Relaxed structures: LaSbSc2O6

In LaSbSc2O6, every Sb atom was replaced by Al, Ti or In. Each began in the structure of LaSbSc2O6, and the atoms and the lattice relaxed within its symmetry.

LaAlSc2O6 (R32), unstable to distortion according to a learned potential, relaxed in PBEsol (VASP):
{"group": "R32", "cell": {"a": 5.449, "c": 14.205}, "sites": [["Al", "3a", 0, 0, 0], ["La", "3b", 0, 0, 0.5], ["O", "9d", 0, 0.3285, 0], ["O", "9e", 0, 0.5873, 0.5], ["Sc", "6c", 0, 0, 0.2501]]}

LaAlSc2O6 (R32), held on the lattice of LaSbSc2O6, relaxed in PBEsol (VASP):
{"group": "R32", "cell": {"a": 5.701, "c": 13.715}, "sites": [["Al", "3a", 0, 0, 0], ["La", "3b", 0, 0, 0.5], ["O", "9d", 0, 0.323, 0], ["O", "9e", 0, 0.5994, 0.5], ["Sc", "6c", 0, 0, 0.2471]]}
